Relaxed structures: Cd2SeTe

In Cd2SeTe, one Se atom in 7 was replaced by As, Br or Sb. All runs used one cell of 28 atoms, in which the atoms and the lattice relaxed.

As substituting for Se in Cd2SeTe (R3m), 1 in 7, relaxed in r2SCAN (VASP):
{"group": "R3", "cell": {"a": 11.809, "c": 22.171}, "sites": [["As", "3a", 0, 0, 0.8031], ["Cd", "3a", 0, 0, 0.4338], ["Cd", "3a", 0, 0, 0.9186], ["Cd", "9b", 0.0468, 0.2388, 0.1014], ["Cd", "9b", 0.0482, 0.2373, 0.589], ["Cd", "9b", 0.1443, 0.7175, 0.9214], ["Cd", "9b", 0.15, 0.7127, 0.435], ["Se", "9b", 0.0483, 0.2375, 0.4695], ["Se", "9b", 0.1421, 0.7133, 0.8023], ["Te", "3a", 0, 0, 0.3049], ["Te", "9b", 0.0461, 0.2367, 0.9729], ["Te", "9b", 0.1414, 0.7155, 0.305]]}

As substituting for Se in Cd2SeTe (R3m), 1 in 7, relaxed in LDA (CP2K):
{"group": "R3", "cell": {"a": 11.615, "c": 21.813}, "sites": [["As", "3a", 0, 0, 0.8031], ["Cd", "3a", 0, 0, 0.4338], ["Cd", "3a", 0, 0, 0.9189], ["Cd", "9b", 0.0468, 0.2389, 0.1014], ["Cd", "9b", 0.048, 0.237, 0.5889], ["Cd", "9b", 0.1444, 0.7175, 0.9212], ["Cd", "9b", 0.1497, 0.7129, 0.435], ["Se", "9b", 0.0487, 0.2377, 0.4695], ["Se", "9b", 0.1418, 0.7133, 0.8021], ["Te", "3a", 0, 0, 0.305], ["Te", "9b", 0.046, 0.2366, 0.973], ["Te", "9b", 0.1411, 0.7155, 0.3053]]}

Br substituting for Se in Cd2SeTe (R3m), 1 in 7, relaxed in r2SCAN (VASP):
{"group": "R3", "cell": {"a": 12.016, "c": 22.0}, "sites": [["Br", "3a", 0, 0, 0.0884], ["Cd", "3a", 0, 0, 0.2183], ["Cd", "3a", 0, 0, 0.7211], ["Cd", "9b", 0.0463, 0.2372, 0.3863], ["Cd", "9b", 0.0487, 0.2395, 0.8759], ["Cd", "9b", 0.1239, 0.7193, 0.7175], ["Cd", "9b", 0.1417, 0.71, 0.209], ["Se", "9b", 0.0442, 0.236, 0.7551], ["Se", "9b", 0.1447, 0.7127, 0.0881], ["Te", "3a", 0, 0, 0.5908], ["Te", "9b", 0.0505, 0.2419, 0.2559], ["Te", "9b", 0.1446, 0.7143, 0.5896]]}

Br substituting for Se in Cd2SeTe (R3m), 1 in 7, relaxed in PBEsol (VASP):
{"group": "R3", "cell": {"a": 11.902, "c": 21.805}, "sites": [["Br", "3a", 0, 0, 0.1976], ["Cd", "3a", 0, 0, 0.0678], ["Cd", "3a", 0, 0, 0.5647], ["Cd", "9b", 0.0432, 0.8083, 0.7433], ["Cd", "9b", 0.0522, 0.7918, 0.2348], ["Cd", "9b", 0.1425, 0.4271, 0.0766], ["Cd", "9b", 0.1427, 0.4294, 0.5663], ["Se", "9b", 0.0463, 0.8116, 0.8642], ["Se", "9b", 0.1414, 0.4306, 0.1974], ["Te", "3a", 0, 0, 0.6948], ["Te", "9b", 0.0476, 0.8114, 0.3628], ["Te", "9b", 0.1419, 0.4247, 0.6964]]}

Br substituting for Se in Cd2SeTe (R3m), 1 in 7, relaxed in LDA (CP2K):
{"group": "R3", "cell": {"a": 11.817, "c": 21.624}, "sites": [["Br", "3a", 0, 0, 0.1979], ["Cd", "3a", 0, 0, 0.0684], ["Cd", "3a", 0, 0, 0.5645], ["Cd", "9b", 0.043, 0.8082, 0.7433], ["Cd", "9b", 0.0521, 0.7924, 0.2343], ["Cd", "9b", 0.1424, 0.427, 0.0767], ["Cd", "9b", 0.1425, 0.4297, 0.5662], ["Se", "9b", 0.046, 0.8115, 0.8643], ["Se", "9b", 0.1413, 0.4307, 0.1975], ["Te", "3a", 0, 0, 0.6947], ["Te", "9b", 0.0476, 0.8115, 0.3627], ["Te", "9b", 0.142, 0.4246, 0.6965]]}

Sb substituting for Se in Cd2SeTe (R3m), 1 in 7, spin-polarized, relaxed in r2SCAN (VASP):
{"group": "R3", "cell": {"a": 11.984, "c": 21.89}, "sites": [["Cd", "3a", 0, 0, 0.0646], ["Cd", "3a", 0, 0, 0.5675], ["Cd", "9b", 0.0448, 0.8087, 0.7451], ["Cd", "9b", 0.0499, 0.8042, 0.2301], ["Cd", "9b", 0.1385, 0.4291, 0.5665], ["Cd", "9b", 0.1462, 0.4331, 0.0767], ["Sb", "3a", 0, 0, 0.1978], ["Se", "9b", 0.0415, 0.8094, 0.8661], ["Se", "9b", 0.1438, 0.4337, 0.1979], ["Te", "3a", 0, 0, 0.697], ["Te", "9b", 0.0474, 0.8079, 0.3618], ["Te", "9b", 0.1382, 0.4231, 0.6969]]}

Sb substituting for Se in Cd2SeTe (R3m), 1 in 7, spin-polarized, relaxed in PBEsol (VASP):
{"group": "R3", "cell": {"a": 11.846, "c": 21.775}, "sites": [["Cd", "3a", 0, 0, 0.4328], ["Cd", "3a", 0, 0, 0.9305], ["Cd", "9b", 0.0432, 0.2379, 0.1008], ["Cd", "9b", 0.0469, 0.235, 0.59], ["Cd", "9b", 0.1388, 0.7162, 0.4352], ["Cd", "9b", 0.1435, 0.7142, 0.9217], ["Sb", "3a", 0, 0, 0.8028], ["Se", "9b", 0.0446, 0.2339, 0.4691], ["Se", "9b", 0.1424, 0.7089, 0.801], ["Te", "3a", 0, 0, 0.3036], ["Te", "9b", 0.0477, 0.2419, 0.9712], ["Te", "9b", 0.1407, 0.7145, 0.3044]]}

Sb substituting for Se in Cd2SeTe (R3m), 1 in 7, spin-polarized, relaxed in LDA (CP2K):
{"group": "R3", "cell": {"a": 11.735, "c": 21.692}, "sites": [["Cd", "3a", 0, 0, 0.0713], ["Cd", "3a", 0, 0, 0.5669], ["Cd", "9b", 0.0488, 0.8109, 0.7454], ["Cd", "9b", 0.0493, 0.8059, 0.232], ["Cd", "9b", 0.1387, 0.4283, 0.5655], ["Cd", "9b", 0.1451, 0.431, 0.0768], ["Sb", "3a", 0, 0, 0.197], ["Se", "9b", 0.0428, 0.8091, 0.8655], ["Se", "9b", 0.1444, 0.4324, 0.1973], ["Te", "3a", 0, 0, 0.6961], ["Te", "9b", 0.0483, 0.8071, 0.3624], ["Te", "9b", 0.1395, 0.4254, 0.6946]]}
